Relaxed structures: NbIr3

Superlattices of NbIr3 and NbCd3 were built with (111) interfaces. Each has n planes of Ir and then n of Cd, and n was varied. Each stands free: its atoms and lattice relaxed, so the two kinds of layer share one in-plane lattice. The two pure crystals are given unstrained, in the same structure.

NbIr3 (Pm-3m), relaxed in r2SCAN (VASP):
{"group": "Pm-3m", "cell": {"a": 3.904}, "sites": [["Ir", "3c", 0, 0.5, 0.5], ["Nb", "1a", 0, 0, 0]]}

NbIr3 (Pm-3m), relaxed in LDA (VASP):
{"group": "Pm-3m", "cell": {"a": 3.871}, "sites": [["Ir", "3c", 0, 0.5, 0.5], ["Nb", "1a", 0, 0, 0]]}

NbIr3 (Pm-3m), relaxed in optPBE-vdW (VASP):
{"group": "Pm-3m", "cell": {"a": 3.937}, "sites": [["Ir", "3c", 0, 0.5, 0.5], ["Nb", "1a", 0, 0, 0]]}

NbIr3 (Pm-3m), relaxed in vdW-DF-cx (SIESTA):
{"group": "Pm-3m", "cell": {"a": 3.891}, "sites": [["Ir", "3c", 0, 0.5, 0.5], ["Nb", "1a", 0, 0, 0]]}

Nb2Cd3Ir3 (R-3m), 1 + 1 superlattice, unstable to distortion according to a learned potential, relaxed in PBEsol (GPAW):
{"group": "R-3m", "cell": {"a": 5.709, "c": 13.857}, "sites": [["Cd", "9e", 0, 0.5, 0], ["Ir", "9d", 0, 0.5, 0.5], ["Nb", "3a", 0, 0, 0], ["Nb", "3b", 0, 0, 0.5]]}

Nb2Cd3Ir3 (R-3m), 1 + 1 superlattice, unstable to distortion according to a learned potential, relaxed in LDA (VASP):
{"group": "R-3m", "cell": {"a": 5.688, "c": 13.817}, "sites": [["Cd", "9e", 0, 0.5, 0], ["Ir", "9d", 0, 0.5, 0.5], ["Nb", "3a", 0, 0, 0], ["Nb", "3b", 0, 0, 0.5]]}

Nb2Cd3Ir3 (R-3m), 1 + 1 superlattice, unstable to distortion according to a learned potential, relaxed in optPBE-vdW (VASP):
{"group": "R-3m", "cell": {"a": 5.812, "c": 14.142}, "sites": [["Cd", "9e", 0, 0.5, 0], ["Ir", "9d", 0, 0.5, 0.5], ["Nb", "3a", 0, 0, 0], ["Nb", "3b", 0, 0, 0.5]]}

Nb2Cd3Ir3 (R-3m), 1 + 1 superlattice, unstable to distortion according to a learned potential, relaxed in vdW-DF-cx (SIESTA):
{"group": "R-3m", "cell": {"a": 5.729, "c": 13.931}, "sites": [["Cd", "9e", 0, 0.5, 0], ["Ir", "9d", 0, 0.5, 0.5], ["Nb", "3a", 0, 0, 0], ["Nb", "3b", 0, 0, 0.5]]}

Nb2Cd3Ir3 (R-3m), 2 + 2 superlattice, relaxed in r2SCAN (VASP):
{"group": "R-3m", "cell": {"a": 5.746, "c": 28.551}, "sites": [["Cd", "18h", 0.0057, 0.5028, 0.3765], ["Ir", "18h", 0.0044, 0.5022, 0.1279], ["Nb", "6c", 0, 0, 0.1315], ["Nb", "6c", 0, 0, 0.3878]]}

Nb2Cd3Ir3 (R-3m), 2 + 2 superlattice, relaxed in PBEsol (GPAW):
{"group": "R-3m", "cell": {"a": 5.691, "c": 28.24}, "sites": [["Cd", "18h", 0.0057, 0.5028, 0.8766], ["Ir", "18h", 0.0046, 0.5023, 0.6278], ["Nb", "6c", 0, 0, 0.1139], ["Nb", "6c", 0, 0, 0.369]]}

Nb2Cd3Ir3 (R-3m), 2 + 2 superlattice, relaxed in optPBE-vdW (VASP):
{"group": "R-3m", "cell": {"a": 5.797, "c": 28.857}, "sites": [["Cd", "18h", 0.0054, 0.5027, 0.8767], ["Ir", "18h", 0.0047, 0.5023, 0.6279], ["Nb", "6c", 0, 0, 0.1124], ["Nb", "6c", 0, 0, 0.3682]]}

NbCd3 (Pm-3m), relaxed in r2SCAN (VASP):
{"group": "Pm-3m", "cell": {"a": 4.275}, "sites": [["Cd", "3c", 0, 0.5, 0.5], ["Nb", "1a", 0, 0, 0]]}

NbCd3 (Pm-3m), relaxed in LDA (VASP):
{"group": "Pm-3m", "cell": {"a": 4.195}, "sites": [["Cd", "3c", 0, 0.5, 0.5], ["Nb", "1a", 0, 0, 0]]}

NbCd3 (Pm-3m), relaxed in optPBE-vdW (VASP):
{"group": "Pm-3m", "cell": {"a": 4.32}, "sites": [["Cd", "3c", 0, 0.5, 0.5], ["Nb", "1a", 0, 0, 0]]}

NbCd3 (Pm-3m), relaxed in vdW-DF-cx (SIESTA):
{"group": "Pm-3m", "cell": {"a": 4.238}, "sites": [["Cd", "3c", 0, 0.5, 0.5], ["Nb", "1a", 0, 0, 0]]}
